Computed properties of GdPdAl (Pnma)

The starting structure is a calculated one from the Open Quantum Materials Database.

We optimised the atoms and lattice with plane-wave PBEsol in our DFT code, keeping the symmetry. For comparison we relaxed it with the hybrid HSE06 (our DFT code).

Computing times, on virtual CPUs of a shared AMD EPYC server
Method | k-points | One run
PBEsol (our DFT code) | 4×7×4 | 2.1 min on 1 CPU
v2-sregTM (VASP) | 4×7×4 | not given
r2SCAN (VASP) | 4×7×4 | not given
HSE06 (our DFT code) | 4×7×4 | 78 s on 12 CPUs
PBEsol+DMFT (w2dynamics) | 8×6×4 | not given
One run is the wall time to compute the 12-atom cell from scratch, at fixed geometry with those k-points, plus any analysis of its bands, orbitals and charges, which differs between methods. DMFT's k-points and times are for primitive cells, which can have fewer atoms, and one run covers its bands and all the iterations of its loop.

PBEsol: Without U the 4f levels lie too near the Fermi level. HSE06: An open 4f shell can settle in one of several states, which need not be the lowest. HSE06 tends to make a metal's bands too wide and its moments too large, so a GGA is often nearer to measurement. Bulk GdPdAl was computed with parallel spins. At its relaxed geometry under PBEsol, the lower of two antiparallel starts ends within 15 meV per magnetic atom, so the true order is left open.

Property | Method and value
Formation energy (eV/atom) | PBEsol gives −0.867, HSE06 gives −0.945
Spin moment per atom (μB) | PBEsol gives 2.38, HSE06 gives 2.42
Volume per atom (Å³) | PBEsol gives 19.62, HSE06 gives 20.26
Bulk modulus (GPa) | PBEsol gives 101

It has no band gap in PBEsol. It has none in HSE06 either. Dynamical mean-field theory (PBEsol+DMFT in w2dynamics; U = 5.1 eV and J = 0.7 eV on Pd d; no 4f states) describes the paramagnet at 600 K. Such results depend on U and J. The paramagnet is a Fermi liquid. It has a mass enhancement of 1.0 and no large unscreened d moment.

The measured lattice constant b is 4.4477 Å (quoted by Zhang et al., 2015), while PBEsol gives 4.405 Å. The measured lattice constant a is 6.9668 Å (quoted by Zhang et al., 2015), while PBEsol gives 6.911 Å. The measured lattice constant c is 7.7586 Å (quoted by Zhang et al., 2015), while PBEsol gives 7.735 Å. The measured volume per atom is 20.03 Å³ (quoted by Zhang et al., 2015), while PBEsol gives 19.62 Å³.

At 0 K, PBEsol finds no imaginary vibration at the zone centre.

data_GdPdAl
_symmetry_space_group_name_H-M 'Pnma'
_symmetry_Int_Tables_number 62
_cell_length_a 6.911
_cell_length_b 4.405
_cell_length_c 7.735
_cell_angle_alpha 90
_cell_angle_beta 90
_cell_angle_gamma 90
loop_
_atom_site_label
_atom_site_fract_x
_atom_site_fract_y
_atom_site_fract_z
Al1 0.1429 0.25 0.4363
Pd1 0.2735 0.25 0.116
Gd1 0.0331 0.25 0.82